Relaxed structures: LaScO3

Hydrostatic pressure was applied to LaScO3. The atoms and the lattice relaxed at each pressure.

LaScO3 (P3m1), at 4 GPa, relaxed in r2SCAN (VASP):
{"group": "P3m1", "cell": {"a": 3.674, "c": 5.758}, "sites": [["La", "1c", "2/3", "1/3", 0.2147], ["O", "1a", 0, 0, 0.3804], ["O", "1b", "1/3", "2/3", 0.9931], ["O", "1c", "2/3", "1/3", 0.6848], ["Sc", "1a", 0, 0, 0.7269]]}

LaScO3 (P3m1), at 4 GPa, relaxed in PBEsol (GPAW):
{"group": "P3m1", "cell": {"a": 3.658, "c": 5.678}, "sites": [["La", "1c", "2/3", "1/3", 0.2141], ["O", "1a", 0, 0, 0.3802], ["O", "1b", "1/3", "2/3", 0.9923], ["O", "1c", "2/3", "1/3", 0.6856], ["Sc", "1a", 0, 0, 0.7278]]}

LaScO3 (P3m1), at 8 GPa, relaxed in r2SCAN (VASP):
{"group": "P3m1", "cell": {"a": 3.654, "c": 5.672}, "sites": [["La", "1c", "2/3", "1/3", 0.2155], ["O", "1a", 0, 0, 0.3799], ["O", "1b", "1/3", "2/3", 0.99], ["O", "1c", "2/3", "1/3", 0.6845], ["Sc", "1a", 0, 0, 0.7302]]}

LaScO3 (P3m1), at 8 GPa, relaxed in PBEsol (GPAW):
{"group": "P3m1", "cell": {"a": 3.638, "c": 5.593}, "sites": [["La", "1c", "2/3", "1/3", 0.2146], ["O", "1a", 0, 0, 0.3797], ["O", "1b", "1/3", "2/3", 0.9891], ["O", "1c", "2/3", "1/3", 0.6856], ["Sc", "1a", 0, 0, 0.7311]]}

LaScO3 (P3m1), at 16 GPa, relaxed in r2SCAN (VASP):
{"group": "P3m1", "cell": {"a": 3.62, "c": 5.531}, "sites": [["La", "1c", "2/3", "1/3", 0.216], ["O", "1a", 0, 0, 0.379], ["O", "1b", "1/3", "2/3", 0.9855], ["O", "1c", "2/3", "1/3", 0.6844], ["Sc", "1a", 0, 0, 0.7352]]}

LaScO3 (P3m1), at 16 GPa, relaxed in PBEsol (GPAW):
{"group": "P3m1", "cell": {"a": 3.604, "c": 5.454}, "sites": [["La", "1c", "2/3", "1/3", 0.215], ["O", "1a", 0, 0, 0.3788], ["O", "1b", "1/3", "2/3", 0.9845], ["O", "1c", "2/3", "1/3", 0.6855], ["Sc", "1a", 0, 0, 0.7362]]}
